Relaxed structures from a DFT study of Na on In's site in ZnInGaO4 (R3m)

They can include metastable forms and reference structures, such as a clean host or a free molecule. Learned potentials proposed many of the starting structures, and made any amorphous part.

A periodic cell (Ga9In8NaO36Zn9, charge -1, net moment 1 μB), relaxed in DD-RSH-CAM:
63
Lattice="-4.966 -8.6013 0 4.966 -8.6013 0 -1.6553 -4.7785 8.5883" pbc="T T T"
Zn 1.658 -8.6 0.009
Zn 3.309 -5.741 0
Zn 1.657 -14.328 0.196
O -0.011 -15.306 0.595
O -1.655 -12.423 0.561
O 1.65 -12.395 0.553
O -3.307 -9.555 0.579
O -0.003 -9.543 0.581
O 3.317 -9.541 0.604
O -1.63 -6.699 0.567
O 1.646 -6.688 0.561
O 0.014 -3.828 0.56
O 1.684 -14.325 2.42
O 0.01 -17.204 2.547
O -1.673 -14.334 2.457
Ga -1.645 -12.433 2.508
Ga 1.653 -12.41 2.521
O -3.304 -11.487 2.501
O 0.003 -11.46 2.499
O 3.318 -11.489 2.491
Ga 0.002 -9.547 2.544
O -1.644 -8.588 2.5
O 1.651 -8.587 2.497
Ga -1.631 -6.69 2.538
Ga 1.652 -6.683 2.522
O 0.006 -5.722 2.496
Ga 0.007 -3.825 2.507
Ga -0.008 -15.287 2.571
Ga -3.3 -9.558 2.566
Ga 3.313 -9.557 2.57
O 0.013 -15.106 4.423
O -1.613 -12.454 4.45
O -3.323 -15.267 4.451
O 1.626 -12.454 4.45
O -4.964 -12.404 4.466
O -3.201 -9.637 4.459
O 0.005 -9.554 4.485
O 3.209 -9.642 4.459
O -1.641 -6.662 4.454
In -3.239 -11.487 5.425
In 3.246 -11.488 5.44
Na 0.007 -17.112 5.455
In -1.635 -14.366 5.546
In 0.004 -11.468 5.547
In -1.681 -8.593 5.549
In 1.684 -8.594 5.544
In 0.004 -5.731 5.539
In 1.641 -14.367 5.566
O -1.795 -16.164 6.623
O 0.002 -13.357 6.619
O -3.324 -13.331 6.569
O -1.65 -10.533 6.589
O 1.653 -10.534 6.602
O -3.163 -7.563 6.639
O 0.001 -7.635 6.577
O -1.64 -4.734 6.579
O -4.966 -10.751 6.74
Zn -1.67 -16.222 8.544
Zn -3.306 -13.381 8.566
Zn -1.65 -10.513 8.562
Zn -3.294 -7.623 8.562
Zn 0.004 -7.64 8.559
Zn -1.657 -4.781 8.585

A periodic cell (Ga9In8NaO36Zn9), relaxed in r2SCAN:
63
Lattice="-4.966 -8.6013 0 4.966 -8.6013 0 -1.6553 -4.7785 8.5883" pbc="T T T"
Zn 1.637 -8.608 0.004
Zn 1.617 -14.265 0.125
Zn 0.065 -11.538 0.084
O -1.664 -12.434 0.534
O -3.312 -9.55 0.541
O -0.025 -9.616 0.48
O 1.624 -6.684 0.546
O -1.674 -6.648 0.507
O 0.036 -3.839 0.55
O -0.029 -15.292 0.596
O 1.756 -12.37 0.643
O 3.313 -9.54 0.574
O -1.63 -8.562 2.42
O 1.61 -8.582 2.446
O -1.688 -14.335 2.517
O 1.678 -14.339 2.461
Ga -1.643 -12.426 2.466
O -3.298 -11.477 2.509
O 0.023 -11.471 2.459
O 3.375 -11.489 2.532
Ga -0.013 -9.561 2.51
Ga 3.305 -9.56 2.52
Ga -3.293 -9.544 2.518
Ga -1.633 -6.666 2.527
Ga 1.656 -6.697 2.513
Ga 0.029 -3.81 2.509
O 0.011 -17.204 2.562
Ga -0.004 -15.289 2.558
Ga 1.706 -12.415 2.575
O 0.034 -5.711 2.586
O -1.602 -12.4 4.403
O -3.163 -9.608 4.42
O 3.151 -9.623 4.387
O 0.01 -15.136 4.451
O 1.643 -12.452 4.488
O -0.039 -9.566 4.456
O -1.611 -6.654 4.469
O -3.232 -15.339 4.55
O -4.951 -12.332 4.56
Na 0.08 -17.16 5.233
In -1.608 -14.264 5.422
In -3.22 -11.447 5.397
In -0.024 -11.48 5.542
In 3.247 -11.406 5.526
In 1.654 -8.69 5.526
In 1.663 -14.351 5.588
In -1.665 -8.578 5.556
In 0.016 -5.715 5.568
O -0.045 -13.403 6.627
O -3.261 -13.34 6.567
O 1.531 -10.58 6.624
O -1.708 -10.528 6.599
O -3.164 -7.564 6.636
O 0.083 -7.642 6.596
O -1.615 -4.691 6.615
O -0.693 -18.488 6.862
O -1.453 -17.194 6.857
Zn -1.659 -10.502 8.548
Zn -3.266 -7.632 8.545
Zn -3.308 -13.358 8.562
Zn 3.302 -13.365 8.585
Zn 1.64 -10.527 8.563
Zn -0.001 -7.638 8.558
